Relaxed structures: TaRh2Zn

Films of TaRh2Zn with (100) faces were cut to different thicknesses. Each has the bulk's composition, and bare surfaces. Indices refer to the conventional cell of the ordered crystal (I4/mmm). On the tetragonal axes of the simpler crystal in which Zn and Ta aren't told apart, (100) is of the type {110}. The in-plane lattice was held at the bulk's, and all atoms relaxed.

TaRh2Zn (I4/mmm), relaxed in PBEsol:
{"group": "I4/mmm", "cell": {"a": 4.062, "c": 6.937}, "sites": [["Rh", "4d", 0, 0.5, 0.25], ["Ta", "2a", 0, 0, 0], ["Zn", "2b", 0, 0, 0.5]]}

TaRh2Zn (I4/mmm), relaxed in r2SCAN+SOC:
{"group": "I4/mmm", "cell": {"a": 4.096, "c": 6.914}, "sites": [["Rh", "4d", 0, 0.5, 0.25], ["Ta", "2a", 0, 0, 0], ["Zn", "2b", 0, 0, 0.5]]}

The (100) surface of TaRh2Zn (I4/mmm), 4.1 Å film, relaxed in r2SCAN:
8
Lattice="4.0955 0 0 0 6.9187 0 0 0 15.0312" pbc="T T F"
Zn 2.048 0 6.251
Rh 0 1.877 6.531
Rh 0 5.042 6.531
Ta 2.048 3.459 6.777
Ta 0 0 8.254
Rh 2.048 1.582 8.5
Rh 2.048 5.336 8.5
Zn 0 3.459 8.78

The (100) surface of TaRh2Zn (I4/mmm), 4.1 Å film, relaxed in PBEsol:
8
Lattice="4.0624 0 0 0 6.937 0 0 0 15.0312" pbc="T T F"
Zn 2.031 0 6.253
Rh 0 1.881 6.541
Rh 0 5.056 6.541
Ta 2.031 3.468 6.78
Ta 0 0 8.251
Rh 2.031 1.587 8.49
Rh 2.031 5.35 8.49
Zn 0 3.468 8.778

The (100) surface of TaRh2Zn (I4/mmm), 4.1 Å film, relaxed in r2SCAN+SOC:
8
Lattice="4.0963 0 0 0 6.9139 0 0 0 15.0312" pbc="T T F"
Zn 2.048 0 6.253
Rh 0 1.879 6.53
Rh 0 5.035 6.53
Ta 2.048 3.457 6.778
Ta 0 0 8.253
Rh 2.048 1.578 8.501
Rh 2.048 5.336 8.501
Zn 0 3.457 8.778

The (100) surface of TaRh2Zn (I4/mmm), 6.1 Å film, relaxed in r2SCAN:
12
Lattice="4.0955 0 0 0 6.9187 0 0 0 17.0623" pbc="T T F"
Zn 2.048 0 6.341
Rh 0 1.797 6.55
Ta 2.048 3.459 6.573
Rh 0 5.121 6.55
Ta 0 0 8.531
Rh 2.048 1.721 8.531
Zn 0 3.459 8.531
Rh 2.048 5.198 8.531
Rh 0 1.797 10.512
Ta 2.048 3.459 10.49
Rh 0 5.121 10.512
Zn 2.048 0 10.722

The (100) surface of TaRh2Zn (I4/mmm), 6.1 Å film, relaxed in PBEsol:
12
Lattice="4.0624 0 0 0 6.937 0 0 0 17.0623" pbc="T T F"
Zn 2.031 0 6.367
Rh 0 1.8 6.569
Ta 2.031 3.468 6.572
Rh 0 5.137 6.569
Ta 0 0 8.531
Rh 2.031 1.742 8.531
Zn 0 3.468 8.531
Rh 2.031 5.195 8.531
Rh 0 1.8 10.493
Ta 2.031 3.468 10.49
Rh 0 5.137 10.493
Zn 2.031 0 10.696

The (100) surface of TaRh2Zn (I4/mmm), 6.1 Å film, relaxed in r2SCAN+SOC:
12
Lattice="4.0963 0 0 0 6.9139 0 0 0 17.0623" pbc="T T F"
Zn 2.048 0 6.34
Rh 0 1.796 6.549
Rh 0 5.118 6.549
Ta 2.048 3.457 6.576
Ta 0 0 8.531
Rh 2.048 1.716 8.531
Zn 0 3.457 8.531
Rh 2.048 5.198 8.531
Rh 0 1.796 10.514
Ta 2.048 3.457 10.486
Rh 0 5.118 10.514
Zn 2.048 0 10.722

The (100) surface of TaRh2Zn (I4/mmm), 8.1 Å film, relaxed in r2SCAN:
16
Lattice="4.0955 0 0 0 6.9187 0 0 0 19.0935" pbc="T T F"
Zn 2.048 0 6.313
Rh 0 1.796 6.534
Rh 0 5.123 6.534
Ta 2.048 3.459 6.598
Ta 0 0 8.45
Rh 2.048 1.72 8.52
Rh 2.048 5.199 8.52
Zn 0 3.459 8.557
Zn 2.048 0 10.536
Rh 0 1.739 10.573
Ta 2.048 3.459 10.644
Rh 0 5.179 10.573
Ta 0 0 12.495
Rh 2.048 1.663 12.56
Rh 2.048 5.255 12.56
Zn 0 3.459 12.781

The (100) surface of TaRh2Zn (I4/mmm), 8.1 Å film, relaxed in PBEsol:
16
Lattice="4.0624 0 0 0 6.937 0 0 0 19.0935" pbc="T T F"
Zn 2.031 0 6.34
Rh 0 1.802 6.562
Ta 2.031 3.468 6.607
Rh 0 5.135 6.562
Ta 0 0 8.46
Rh 2.031 1.73 8.528
Rh 2.031 5.207 8.528
Zn 0 3.468 8.57
Zn 2.031 0 10.524
Rh 0 1.738 10.566
Ta 2.031 3.468 10.634
Rh 0 5.199 10.566
Ta 0 0 12.486
Rh 2.031 1.666 12.531
Rh 2.031 5.271 12.531
Zn 0 3.468 12.753

The (100) surface of TaRh2Zn (I4/mmm), 8.1 Å film, relaxed in r2SCAN+SOC:
16
Lattice="4.0963 0 0 0 6.9139 0 0 0 19.0935" pbc="T T F"
Zn 2.048 0 6.315
Rh 0 1.797 6.533
Rh 0 5.117 6.533
Ta 2.048 3.457 6.597
Ta 0 0 8.45
Rh 2.048 1.718 8.521
Rh 2.048 5.196 8.521
Zn 0 3.457 8.557
Zn 2.048 0 10.537
Rh 0 1.739 10.573
Ta 2.048 3.457 10.643
Rh 0 5.175 10.573
Ta 0 0 12.497
Rh 2.048 1.66 12.561
Rh 2.048 5.254 12.561
Zn 0 3.457 12.778

The (100) surface of TaRh2Zn (I4/mmm), 10.2 Å film, relaxed in r2SCAN:
20
Lattice="4.0955 0 0 0 6.9187 0 0 0 21.1246" pbc="T T F"
Zn 2.048 0 6.306
Rh 0 1.803 6.526
Rh 0 5.115 6.526
Ta 2.048 3.459 6.582
Ta 0 0 8.455
Rh 2.048 1.716 8.515
Rh 2.048 5.202 8.515
Zn 0 3.459 8.551
Zn 2.048 0 10.562
Rh 0 1.714 10.562
Ta 2.048 3.459 10.562
Rh 0 5.204 10.562
Rh 2.048 1.716 12.61
Zn 0 3.459 12.574
Rh 2.048 5.202 12.61
Ta 0 0 12.669
Ta 2.048 3.459 14.543
Rh 0 1.803 14.599
Rh 0 5.115 14.599
Zn 2.048 0 14.818

The (100) surface of TaRh2Zn (I4/mmm), 10.2 Å film, relaxed in PBEsol:
20
Lattice="4.0624 0 0 0 6.937 0 0 0 21.1246" pbc="T T F"
Zn 2.031 0 6.34
Rh 0 1.807 6.562
Ta 2.031 3.468 6.602
Rh 0 5.13 6.562
Ta 0 0 8.473
Rh 2.031 1.725 8.53
Rh 2.031 5.212 8.53
Zn 0 3.468 8.569
Zn 2.031 0 10.562
Rh 0 1.718 10.562
Ta 2.031 3.468 10.562
Rh 0 5.219 10.562
Rh 2.031 1.725 12.594
Zn 0 3.468 12.556
Rh 2.031 5.212 12.594
Ta 0 0 12.651
Ta 2.031 3.468 14.523
Rh 0 1.807 14.563
Rh 0 5.13 14.563
Zn 2.031 0 14.784

The (100) surface of TaRh2Zn (I4/mmm), 10.2 Å film, relaxed in r2SCAN+SOC:
20
Lattice="4.0963 0 0 0 6.9139 0 0 0 21.1246" pbc="T T F"
Zn 2.048 0 6.308
Rh 0 1.804 6.525
Rh 0 5.109 6.525
Ta 2.048 3.457 6.581
Ta 0 0 8.454
Rh 2.048 1.714 8.515
Rh 2.048 5.2 8.515
Zn 0 3.457 8.551
Zn 2.048 0 10.562
Rh 0 1.713 10.562
Ta 2.048 3.457 10.562
Rh 0 5.201 10.562
Rh 2.048 1.714 12.61
Zn 0 3.457 12.573
Rh 2.048 5.2 12.61
Ta 0 0 12.67
Ta 2.048 3.457 14.543
Rh 0 1.804 14.6
Rh 0 5.109 14.6
Zn 2.048 0 14.816
